Computed properties of HfWCSn (R3m)

This crystal was modelled from HfMoCSi (R3m; itself made from TaC by substitution) by replacing Mo by W, then replacing Si by Sn.

Method
The geometry is from PBEsol (our DFT code, 420 eV cutoff) under symmetry constraints. Values from the machine-learned potential MACE-MPA-0 follow a separate relaxation.

Computing times, on virtual CPUs of a shared Intel Xeon (Granite Rapids) server
Method | k-points | One run
PBEsol (our DFT code) | 13×13×13 | 2.3 min on 2 CPUs
r2SCAN (VASP) | 13×13×13 | not given
MACE-MPA-0 | n/a | under 1 s on 1 CPU
One run is the wall time to compute the 4-atom cell from scratch, at fixed geometry with those k-points, plus any analysis of its bands, orbitals and charges, which differs between methods.

The density of states is a broadened average over interpolated bands, and can be 20% or more from the value at the Fermi level itself. The formation energy's elemental references include diamond-cubic C. The Fermi velocity is from interpolated bands, which at times puts it 10 to 20% too low.

Properties
Property | PBEsol | MACE-MPA-0
Formation energy (eV/atom) | −0.319 | −0.339
Volume per atom (Å³) | 15.79 | 15.98
Bulk modulus (GPa) | n/a | 152
Density of states at E_F (states/eV per atom) | 0.50 | n/a
Mean Fermi velocity (10⁵ m/s) | 4.8 | n/a

It has no band gap in PBEsol, and the states at the Fermi level are mainly W d and Hf d.

Stability
At 0 K, MACE-MPA-0 finds no imaginary vibration in a supercell of 64 atoms.

Structure
The crystal is trigonal (R3m). Its primitive cell in JSON:
{"lattice_angstrom": [[-2.7922, -1.6121, 0.0], [2.7922, -1.6121, 0.0], [0.9307, 1.6121, 7.0166]], "species": ["C", "Sn", "W", "Hf"], "fractional": [[0.5095, 0.2547, 0.7642], [0.49, 0.745, 0.235], [0.9416, 0.9708, 0.9123], [0.059, 0.5295, 0.5885]]}